Relaxed structures: PtSeTe

In PtSeTe, one Te atom in 9 was replaced by Br, Sb or Bi. All runs used one cell of 27 atoms, in which the atoms and the lattice relaxed.

Br substituting for Te in PtSeTe (P3m1), 1 in 9, relaxed in PBEsol (VASP):
{"group": "R3m", "cell": {"a": 11.718, "c": 14.837}, "sites": [["Br", "3a", 0, 0, 0.865], ["Pt", "9b", 0.2213, 0.4427, 0.4399], ["Pt", "9b", 0.2219, 0.4439, 0.1084], ["Pt", "9b", 0.222, 0.444, 0.7747], ["Se", "9b", 0.1099, 0.555, 0.0257], ["Se", "9b", 0.1101, 0.555, 0.6915], ["Se", "9b", 0.1102, 0.5551, 0.3571], ["Te", "3a", 0, 0, 0.2027], ["Te", "3a", 0, 0, 0.5351], ["Te", "18c", 0, 0.3324, 0.8675]]}

Sb substituting for Te in PtSeTe (P3m1), 1 in 9, relaxed in PBEsol (VASP):
{"group": "R3m", "cell": {"a": 11.739, "c": 14.794}, "sites": [["Pt", "9b", 0.222, 0.111, 0.4404], ["Pt", "9b", 0.222, 0.4441, 0.7749], ["Pt", "9b", 0.2222, 0.4444, 0.4421], ["Sb", "3a", 0, 0, 0.8697], ["Se", "9b", 0.1092, 0.2185, 0.3556], ["Se", "9b", 0.1095, 0.2191, 0.6934], ["Se", "9b", 0.1098, 0.2196, 0.0242], ["Te", "3a", 0, 0, 0.2015], ["Te", "3a", 0, 0, 0.5336], ["Te", "18c", 0.0001, 0.333, 0.5339]]}

Bi substituting for Te in PtSeTe (P3m1), 1 in 9, relaxed in PBEsol (VASP):
{"group": "R3m", "cell": {"a": 11.759, "c": 14.866}, "sites": [["Bi", "3a", 0, 0, 0.8749], ["Pt", "9b", 0.2208, 0.4417, 0.4405], ["Pt", "9b", 0.221, 0.1105, 0.4402], ["Pt", "9b", 0.2218, 0.4436, 0.7755], ["Se", "9b", 0.1082, 0.2164, 0.3545], ["Se", "9b", 0.1093, 0.2186, 0.694], ["Se", "9b", 0.1102, 0.2205, 0.026], ["Te", "3a", 0, 0, 0.2017], ["Te", "3a", 0, 0, 0.5333], ["Te", "18c", 0.0005, 0.3325, 0.533]]}
